Relaxed structures: AuAl2

The outermost plane of Al on both faces of a (311) film of AuAl2 was replaced by Ga, In or Sn. The film has 21 atoms in its cell. They relaxed, at the in-plane lattice that an earlier step gave it.

A (311) film of AuAl2, about 13 Å thick, relaxed in PBEsol:
21
Lattice="7.3523 0 0 -1.2254 4.0641 0 0 0 24.7651" pbc="T T F"
Al 0.055 2.233 6.614
Au 2.445 2.954 7.041
Al 4.927 3.702 7.295
Al 3.675 1.108 8.259
Au 6.103 1.84 8.801
Al 1.209 2.581 9.263
Al 6.097 4.055 10.1
Au 2.441 0.736 10.562
Al 4.878 1.471 11.042
Al 2.45 2.956 11.93
Au 4.902 3.695 12.383
Al 1.226 0.37 12.835
Al 6.151 1.854 13.723
Au 1.235 2.589 14.203
Al 3.706 3.334 14.665
Al 2.467 0.744 15.503
Au 4.926 1.485 15.964
Al 0.002 2.217 16.506
Al 4.876 3.687 17.47
Au 1.231 0.371 17.725
Al 3.621 1.092 18.151

A (311) film of AuAl2, about 13 Å thick, with Ga for the outermost Al, relaxed in PBEsol:
21
Lattice="7.3523 0 0 -1.2254 4.0641 0 0 0 24.5375" pbc="T T F"
Ga 0.091 2.244 6.379
Au 2.485 2.966 6.93
Al 4.955 3.711 7.202
Al 3.672 1.107 8.162
Au 6.107 1.841 8.677
Al 1.202 2.579 9.132
Al 6.102 4.056 9.988
Au 2.439 0.735 10.454
Al 4.885 1.473 10.918
Al 2.451 2.956 11.812
Au 4.902 3.695 12.269
Al 1.225 0.369 12.726
Al 6.143 1.852 13.619
Au 1.237 2.59 14.084
Al 3.702 3.333 14.549
Al 2.474 0.746 15.405
Au 4.921 1.484 15.861
Al 0.004 2.218 16.375
Al 4.848 3.678 17.335
Au 1.191 0.359 17.607
Ga 3.585 1.081 18.158

A (311) film of AuAl2, about 13 Å thick, with In for the outermost Al, relaxed in PBEsol:
21
Lattice="7.3523 0 0 -1.2254 4.0641 0 0 0 24.5375" pbc="T T F"
In 0.043 2.23 6.048
Au 2.529 2.979 6.93
Al 4.972 3.716 7.24
Al 3.675 1.108 8.177
Au 6.114 1.843 8.676
Al 1.198 2.578 9.105
Al 6.105 4.057 9.995
Au 2.439 0.735 10.45
Al 4.889 1.474 10.921
Al 2.45 2.955 11.813
Au 4.902 3.695 12.269
Al 1.226 0.37 12.725
Al 6.139 1.851 13.616
Au 1.238 2.59 14.088
Al 3.698 3.332 14.543
Al 2.478 0.747 15.433
Au 4.915 1.482 15.861
Al 0.001 2.217 16.361
Al 4.832 3.674 17.298
Au 1.147 0.346 17.608
In 3.633 1.096 18.49

A (311) film of AuAl2, about 13 Å thick, with Sn for the outermost Al, relaxed in PBEsol:
21
Lattice="7.3523 0 0 -1.2254 4.0641 0 0 0 24.5375" pbc="T T F"
Sn 0.07 2.238 6.135
Au 2.598 3 6.942
Al 5.06 3.743 7.18
Al 3.741 1.128 8.174
Au 6.165 1.859 8.692
Al 1.231 2.588 9.06
Al 0.003 0.001 10.025
Au 2.471 0.745 10.43
Al 4.926 1.485 10.904
Al 2.456 2.957 11.827
Au 4.902 3.695 12.269
Al 1.221 0.368 12.71
Al 6.103 1.84 13.633
Au 1.205 2.58 14.107
Al 3.673 3.324 14.513
Al 2.445 0.737 15.477
Au 4.863 1.466 15.845
Al -0.065 2.197 16.364
Al 4.743 3.647 17.358
Au 1.078 0.325 17.596
Sn 3.606 1.087 18.402
